Relaxed structures: Ni2H

Films of Ni2H were cut with (10-10) or (10-11) faces. Each has the bulk's composition, and bare surfaces. The in-plane lattice was held at the bulk's, and all atoms relaxed.

The (10-10) surface of Ni2H (P-3m1), 10.9 Å film, spin-polarized, relaxed in r2SCAN:
15
Lattice="2.5175 0 0 0 4.1875 0 0 0 23.1526" pbc="T T F"
Ni 0 3.219 6.704
H 1.259 0.344 6.804
Ni 0 1.102 7.81
Ni 1.259 3.072 8.728
H 0 0.084 9.411
Ni 1.259 1.061 10.083
Ni 0 3.093 10.862
H 1.259 0 11.576
Ni 0 1.095 12.291
Ni 1.259 3.126 13.07
H 0 4.103 13.742
Ni 1.259 1.115 14.424
Ni 0 3.085 15.342
H 1.259 3.844 16.348
Ni 0 0.968 16.449

The (10-10) surface of Ni2H (P-3m1), 10.9 Å film, spin-polarized, relaxed in PBEsol:
15
Lattice="2.5121 0 0 0 4.1627 0 0 0 23.1526" pbc="T T F"
Ni 0 3.192 6.699
H 1.256 0.252 6.795
Ni 0 1.088 7.855
Ni 1.256 3.069 8.726
H 0 0.021 9.405
Ni 1.256 1.062 10.092
Ni 0 3.078 10.871
H 1.256 0 11.576
Ni 0 1.084 12.281
Ni 1.256 3.101 13.061
H 0 4.142 13.748
Ni 1.256 1.094 14.426
Ni 0 3.074 15.297
H 1.256 3.911 16.358
Ni 0 0.971 16.453

The (10-11) surface of Ni2H (P-3m1), 9.6 Å film, spin-polarized, relaxed in r2SCAN:
15
Lattice="4.886 0.0037 0 -0.6504 2.432 0 0 0 20.9988" pbc="T T F"
H 3.349 0.896 6.202
Ni 0.197 0.053 6.578
Ni 2.01 1.841 6.763
Ni 3.853 1.03 8.436
H 2.184 1.887 8.528
Ni 1.359 0.363 8.708
Ni 2.567 1.99 10.344
H 1.625 0.435 10.499
Ni 0.033 1.312 10.655
Ni 1.892 0.506 12.291
H 0.417 1.414 12.471
Ni 3.633 2.274 12.563
Ni 0.59 1.461 14.236
Ni 3.053 0.817 14.421
H 4.137 2.409 14.797

The (10-11) surface of Ni2H (P-3m1), 9.6 Å film, spin-polarized, relaxed in PBEsol:
15
Lattice="4.862 0 0 -0.649 2.4268 0 0 0 20.9988" pbc="T T F"
H 3.526 0.943 6.31
Ni 0.25 0.067 6.59
Ni 2.023 1.841 6.788
Ni 3.827 1.023 8.435
H 2.263 1.905 8.55
Ni 1.355 0.362 8.712
Ni 2.541 1.98 10.359
H 1.617 0.432 10.499
Ni 0.044 1.312 10.639
Ni 1.879 0.503 12.286
H 0.322 1.386 12.449
Ni 3.62 2.268 12.564
Ni 0.562 1.45 14.211
Ni 2.984 0.798 14.408
H 3.921 2.349 14.689
